Relaxed structures: Pd4Al

The amount of Ni in Pd4Al was varied, by putting it in place of one Pd atom (site 1 of 2) in cells of 40 and 20 atoms. In each cell the atoms and the lattice relaxed.

Pd4Al (P213), relaxed in r2SCAN+rVV10:
{"group": "P2_13", "cell": {"a": 6.623}, "sites": [["Al", "4a", 0.1899, 0.8101, 0.3101], ["Pd", "4a", 0.0626, 0.0626, 0.0626], ["Pd", "12b", 0.0434, 0.8711, 0.6989]]}

Pd4Al (P213), relaxed in HSE12:
{"group": "P2_13", "cell": {"a": 6.647}, "sites": [["Al", "4a", 0.1898, 0.8102, 0.3102], ["Pd", "4a", 0.0634, 0.0634, 0.0634], ["Pd", "12b", 0.042, 0.8694, 0.6978]]}

Pd4Al (P213), relaxed in HSE06:
{"group": "P2_13", "cell": {"a": 6.652}, "sites": [["Al", "4a", 0.1899, 0.8101, 0.3101], ["Pd", "4a", 0.0633, 0.0633, 0.0633], ["Pd", "12b", 0.0423, 0.8697, 0.698]]}

Ni substituting for Pd (site 1 of 2) in Pd4Al (P213), 3.12% Ni, relaxed in r2SCAN:
{"group": "R3", "cell": {"a": 9.395, "c": 22.893}, "sites": [["Al", "3a", 0, 0, 0.3447], ["Al", "3a", 0, 0, 0.8457], ["Al", "9b", 0.1274, 0.3726, 0.2185], ["Al", "9b", 0.1287, 0.3794, 0.7185], ["Ni", "3a", 0, 0, 0.0306], ["Pd", "3a", 0, 0, 0.5313], ["Pd", "9b", 0.0073, 0.5825, 0.1875], ["Pd", "9b", 0.0172, 0.5858, 0.6863], ["Pd", "9b", 0.0421, 0.4603, 0.9902], ["Pd", "9b", 0.0429, 0.4575, 0.4903], ["Pd", "9b", 0.0601, 0.869, 0.1289], ["Pd", "9b", 0.0629, 0.8699, 0.6309], ["Pd", "9b", 0.1639, 0.4912, 0.102], ["Pd", "9b", 0.1679, 0.4924, 0.6046], ["Pd", "9b", 0.1903, 0.1396, 0.7458], ["Pd", "9b", 0.191, 0.1366, 0.2455]]}

Ni substituting for Pd (site 1 of 2) in Pd4Al (P213), 3.12% Ni, relaxed in PBEsol:
{"group": "R3", "cell": {"a": 9.336, "c": 22.763}, "sites": [["Al", "3a", 0, 0, 0.3448], ["Al", "3a", 0, 0, 0.8458], ["Al", "9b", 0.1272, 0.3724, 0.2185], ["Al", "9b", 0.1286, 0.379, 0.7185], ["Ni", "3a", 0, 0, 0.0307], ["Pd", "3a", 0, 0, 0.5313], ["Pd", "9b", 0.0064, 0.582, 0.1874], ["Pd", "9b", 0.0155, 0.5852, 0.6863], ["Pd", "9b", 0.0421, 0.4603, 0.9902], ["Pd", "9b", 0.043, 0.4578, 0.4902], ["Pd", "9b", 0.0593, 0.8683, 0.129], ["Pd", "9b", 0.0619, 0.8691, 0.6308], ["Pd", "9b", 0.164, 0.4914, 0.1024], ["Pd", "9b", 0.1678, 0.4925, 0.6049], ["Pd", "9b", 0.1908, 0.139, 0.7456], ["Pd", "9b", 0.1915, 0.1363, 0.2453]]}

Ni substituting for Pd (site 1 of 2) in Pd4Al (P213), 3.12% Ni, relaxed in r2SCAN+rVV10:
{"group": "R3", "cell": {"a": 9.357, "c": 22.801}, "sites": [["Al", "3a", 0, 0, 0.3447], ["Al", "3a", 0, 0, 0.8457], ["Al", "9b", 0.1273, 0.3726, 0.2185], ["Al", "9b", 0.1289, 0.3796, 0.7186], ["Ni", "3a", 0, 0, 0.0306], ["Pd", "3a", 0, 0, 0.5313], ["Pd", "9b", 0.0071, 0.5824, 0.1874], ["Pd", "9b", 0.0166, 0.5856, 0.6863], ["Pd", "9b", 0.042, 0.4602, 0.9902], ["Pd", "9b", 0.0429, 0.4575, 0.4903], ["Pd", "9b", 0.0598, 0.8687, 0.129], ["Pd", "9b", 0.0625, 0.8696, 0.6309], ["Pd", "9b", 0.164, 0.4913, 0.1021], ["Pd", "9b", 0.1681, 0.4924, 0.6047], ["Pd", "9b", 0.1905, 0.1396, 0.7458], ["Pd", "9b", 0.1911, 0.1366, 0.2455]]}

Ni substituting for Pd (site 1 of 2) in Pd4Al (P213), 3.12% Ni, relaxed in HSE12:
{"group": "R3", "cell": {"a": 9.389, "c": 22.888}, "sites": [["Al", "3a", 0, 0, 0.3446], ["Al", "3a", 0, 0, 0.8455], ["Al", "9b", 0.1275, 0.3728, 0.2187], ["Al", "9b", 0.1301, 0.3815, 0.7184], ["Ni", "3a", 0, 0, 0.0311], ["Pd", "3a", 0, 0, 0.5317], ["Pd", "9b", 0.0091, 0.5839, 0.1876], ["Pd", "9b", 0.0186, 0.5866, 0.6865], ["Pd", "9b", 0.0425, 0.4595, 0.9902], ["Pd", "9b", 0.0433, 0.4564, 0.4901], ["Pd", "9b", 0.0614, 0.8696, 0.1294], ["Pd", "9b", 0.0643, 0.8705, 0.6313], ["Pd", "9b", 0.1641, 0.4916, 0.1015], ["Pd", "9b", 0.1673, 0.4926, 0.6037], ["Pd", "9b", 0.1899, 0.1412, 0.746], ["Pd", "9b", 0.1906, 0.1378, 0.2457]]}

Ni substituting for Pd (site 1 of 2) in Pd4Al (P213), 3.12% Ni, relaxed in HSE06:
{"group": "R3", "cell": {"a": 9.396, "c": 22.906}, "sites": [["Al", "3a", 0, 0, 0.3446], ["Al", "3a", 0, 0, 0.8455], ["Al", "9b", 0.1274, 0.3727, 0.2187], ["Al", "9b", 0.1296, 0.3808, 0.7185], ["Ni", "3a", 0, 0, 0.031], ["Pd", "3a", 0, 0, 0.5316], ["Pd", "9b", 0.0087, 0.5836, 0.1876], ["Pd", "9b", 0.0182, 0.5865, 0.6864], ["Pd", "9b", 0.0425, 0.4597, 0.9902], ["Pd", "9b", 0.0432, 0.4567, 0.4901], ["Pd", "9b", 0.0611, 0.8695, 0.1293], ["Pd", "9b", 0.0639, 0.8703, 0.6312], ["Pd", "9b", 0.1641, 0.4915, 0.1016], ["Pd", "9b", 0.1674, 0.4926, 0.6039], ["Pd", "9b", 0.19, 0.1408, 0.746], ["Pd", "9b", 0.1907, 0.1375, 0.2457]]}

Ni substituting for Pd (site 1 of 2) in Pd4Al (P213), 6.25% Ni, relaxed in r2SCAN:
{"group": "R3", "cell": {"a": 9.388, "c": 11.364}, "sites": [["Al", "3a", 0, 0, 0.6904], ["Al", "9b", 0.0455, 0.5833, 0.7711], ["Ni", "3a", 0, 0, 0.0618], ["Pd", "9b", 0.0148, 0.838, 0.8758], ["Pd", "9b", 0.0523, 0.1911, 0.4913], ["Pd", "9b", 0.098, 0.3527, 0.7043], ["Pd", "9b", 0.1261, 0.7494, 0.3154], ["Pd", "9b", 0.1893, 0.0599, 0.258]]}

Ni substituting for Pd (site 1 of 2) in Pd4Al (P213), 6.25% Ni, relaxed in PBEsol:
{"group": "R3", "cell": {"a": 9.326, "c": 11.31}, "sites": [["Al", "3a", 0, 0, 0.6909], ["Al", "9b", 0.045, 0.583, 0.7709], ["Ni", "3a", 0, 0, 0.0619], ["Pd", "9b", 0.0138, 0.8373, 0.8762], ["Pd", "9b", 0.0533, 0.1917, 0.4909], ["Pd", "9b", 0.0969, 0.3506, 0.7046], ["Pd", "9b", 0.1262, 0.7496, 0.315], ["Pd", "9b", 0.1894, 0.0593, 0.2581]]}

Ni substituting for Pd (site 1 of 2) in Pd4Al (P213), 6.25% Ni, relaxed in r2SCAN+rVV10:
{"group": "R3", "cell": {"a": 9.349, "c": 11.321}, "sites": [["Al", "3a", 0, 0, 0.6905], ["Al", "9b", 0.0456, 0.5833, 0.7711], ["Ni", "3a", 0, 0, 0.0618], ["Pd", "9b", 0.0147, 0.8379, 0.8759], ["Pd", "9b", 0.0525, 0.1913, 0.4911], ["Pd", "9b", 0.0976, 0.3519, 0.7043], ["Pd", "9b", 0.126, 0.7494, 0.3153], ["Pd", "9b", 0.1893, 0.0596, 0.2581]]}

Ni substituting for Pd (site 1 of 2) in Pd4Al (P213), 6.25% Ni, relaxed in HSE12:
{"group": "R3", "cell": {"a": 9.377, "c": 11.368}, "sites": [["Al", "3a", 0, 0, 0.6898], ["Al", "9b", 0.0479, 0.5843, 0.7711], ["Ni", "3a", 0, 0, 0.0626], ["Pd", "9b", 0.0134, 0.8371, 0.8741], ["Pd", "9b", 0.0504, 0.1907, 0.4918], ["Pd", "9b", 0.0983, 0.3539, 0.7049], ["Pd", "9b", 0.1248, 0.748, 0.315], ["Pd", "9b", 0.1902, 0.0613, 0.259]]}

Ni substituting for Pd (site 1 of 2) in Pd4Al (P213), 6.25% Ni, relaxed in HSE06:
{"group": "R3", "cell": {"a": 9.386, "c": 11.377}, "sites": [["Al", "3a", 0, 0, 0.69], ["Al", "9b", 0.0472, 0.584, 0.7711], ["Ni", "3a", 0, 0, 0.0624], ["Pd", "9b", 0.0136, 0.8372, 0.8744], ["Pd", "9b", 0.0509, 0.1909, 0.4916], ["Pd", "9b", 0.0982, 0.3535, 0.7048], ["Pd", "9b", 0.1251, 0.7483, 0.315], ["Pd", "9b", 0.1901, 0.061, 0.2588]]}
